Relaxed structures: HfZr2Ti2N5

The amount of Ta in HfZr2Ti2N5 was varied, by putting it in place of one Zr atom in cells of 30 and 20 atoms. In each cell the atoms and the lattice relaxed.

Ta substituting for Zr in HfZr2Ti2N5 (C2/m), 16.7% Ta, relaxed in PBE (VASP):
30
Lattice="-4.9788 0 4.9644 4.9912 0 4.9767 -0.0062 6.676 -4.9706" pbc="T T T"
Zr 1.022 4.444 -1.973
Ti -2.023 4.468 -1.008
Hf 0.003 2.22 -0.002
N -0.003 4.45 0.004
N 1.994 2.229 0.935
N -2.991 4.447 0.929
Ti 2.016 4.469 1.003
Zr -1.033 0 1.969
N -1.038 2.23 1.978
N 3.947 4.446 1.984
Zr -1.023 4.46 1.979
N 1.046 0 2.99
N -3.941 2.185 2.98
Zr 1.029 2.232 2.997
N 1.044 4.491 2.987
N -2.005 0 4.014
Ti 2.978 0 3.977
Ti -2.016 2.208 3.962
N 3 2.227 4.041
N -1.985 4.449 4.035
Hf -0.007 0 4.978
N 0.003 2.226 4.974
Hf 0.009 4.456 4.969
Ti -2.971 0 5.937
N 1.966 0 5.939
Ti 2.022 2.207 5.973
Zr -1.017 2.216 6.95
N -0.992 0 6.987
Ta 1.068 0 7.987
N 0.03 0 9.905

Ta substituting for Zr in HfZr2Ti2N5 (C2/m), 25% Ta, relaxed in PBE (VASP):
20
Lattice="-0.0057 -2.2205 -4.9568 -4.9767 2.2232 -0.0069 4.9722 4.4519 -4.956" pbc="T T T"
Zr 3.955 2.237 -7.947
Zr 1.017 2.225 -6.934
N 1.045 4.487 -6.943
Ti -2.016 2.21 -5.965
Ti 2.956 4.472 -5.955
N -2.011 0.004 -5.896
N 2.988 2.23 -5.897
Hf -0.01 0.002 -4.956
N -0.01 2.226 -4.951
Hf -0.005 4.452 -4.961
Ti -2.989 0.006 -4.003
N -3.028 2.223 -3.998
Ti 2.007 2.219 -3.962
N 1.99 4.452 -4.033
N -1.001 0.005 -2.954
Zr -1.051 2.22 -2.981
N -1.048 4.448 -2.981
N 1.034 2.191 -1.983
Ta -3.921 2.229 -1.947
N 0.01 0 -0.036
